Pd6HfSn (Fm-3m)

Pd6HfSn was built from Pd3Sn (Pm-3m) by replacing 50% of the Sn by Hf in an ordered pattern.

r2SCAN: meta-GGA DFT (VASP), gave the structure
PBEsol: plane-wave DFT (VASP), relaxed for itself

Computing times, on virtual CPUs of a shared Intel Xeon server
Method | k-points | One run
r2SCAN (VASP) | 9×9×9 | not given
PBEsol (VASP) | 9×9×9 | not given
SCAN (GPAW) | 9×9×9 | 16 min on 8 CPUs
TM (VASP) | 9×9×9 | not given
HSE06 (VASP) | 8×8×8 | not given
HSE12s (VASP) | 8×8×8 | not given
PBEsol+DMFT (w2dynamics) | 12×12×12 | not given
One run is the wall time to compute the 8-atom cell from scratch, at fixed geometry with those k-points, plus any analysis of its bands, orbitals and charges, which differs between methods. HSE06 (VASP) takes its exact exchange from every second k-point along each axis. DMFT's k-points and times are for primitive cells, which can have fewer atoms, and one run covers its bands and all the iterations of its loop.

The thermal expansion is from quasi-harmonic theory to first order, for the perfect crystal. Against 74 measured crystals, r2SCAN's mean coefficient was typically 10% off, and one time in ten 30% or more. PBEsol's was no worse, at 9% and 21%. The phonons were computed in supercells, with k-meshes of their own and a smearing of 0.3 eV. The learned potential's expansion is only a rough guide: typically 10% off PBEsol's, and at times a third or more. A metal's electrons add a small part, which the learned potential leaves out. The heat capacity is that of harmonic phonons and any free electrons at the static lattice, with the work of expansion. Against 65 measured crystals, the heat capacity in r2SCAN or PBEsol was typically 1.5% off, and one time in ten 5% or more.

Property | Method and value
Formation energy (eV/atom) | r2SCAN gives −0.677, PBEsol gives −0.706
Volume per atom (Å³) | r2SCAN gives 15.89, PBEsol gives 15.53
Mean linear thermal expansion coefficient at 300 K (10⁻⁶/K) | r2SCAN gives 11.6, PBEsol gives 10.7
Heat capacity at constant pressure at 300 K (J/(K·mol of atoms)) | r2SCAN gives 24.8, PBEsol gives 24.7

It has no band gap in r2SCAN, and the states at the Fermi level are mainly Pd d and Pd p. It has none in HSE06 or HSE12s either. The machine-learned potential PET-OMAD-S disagrees on the mean linear thermal expansion coefficient at 300 K, giving 17.9 × 10⁻⁶/K. Dynamical mean-field theory (PBEsol+DMFT in w2dynamics; U = 5.1 eV and J = 0.7 eV on Pd d) describes the paramagnet at 600 K. Such results depend on U and J. The paramagnet is a Fermi liquid. It has a mass enhancement of 1.0 and no large unscreened d moment.

At 0 K, r2SCAN finds no imaginary vibration at the zone centre. Its r2SCAN energy of mixing from Pd3Sn and Pd3Hf in the Pm-3m structure is +17 meV/atom.

data_Pd6HfSn
_symmetry_space_group_name_H-M 'Fm-3m'
_symmetry_Int_Tables_number 225
_cell_length_a 7.981
_cell_length_b 7.981
_cell_length_c 7.981
_cell_angle_alpha 90
_cell_angle_beta 90
_cell_angle_gamma 90
loop_
_atom_site_label
_atom_site_fract_x
_atom_site_fract_y
_atom_site_fract_z
Pd1 0 0.25 0.25
Hf1 0 0 0
Sn1 0 0 0.5